Relaxed structures: Hf2ZrTiO8

In Hf2ZrTiO8, every Hf atom was replaced by Si, Ge or Nb. Each began in the structure of Hf2ZrTiO8, and the atoms and the lattice relaxed within its symmetry.

Ge2ZrTiO8 (P-42m), unstable to distortion according to a learned potential, relaxed in PBE (VASP):
{"group": "P-42m", "cell": {"a": 4.799, "c": 5.534}, "sites": [["Ge", "2f", 0, 0.5, 0.5], ["O", "4n", 0.2359, 0.2359, 0.8348], ["O", "4n", 0.2607, 0.2607, 0.3482], ["Ti", "1a", 0, 0, 0], ["Zr", "1d", 0.5, 0.5, 0]]}

Ge2ZrTiO8 (P-42m), held on the lattice of Hf2ZrTiO8, relaxed in PBE (VASP):
{"group": "P-42m", "cell": {"a": 5.082, "c": 5.091}, "sites": [["Ge", "2f", 0, 0.5, 0.5], ["O", "4n", 0.2348, 0.2348, 0.8318], ["O", "4n", 0.2631, 0.2631, 0.3365], ["Ti", "1a", 0, 0, 0], ["Zr", "1d", 0.5, 0.5, 0]]}
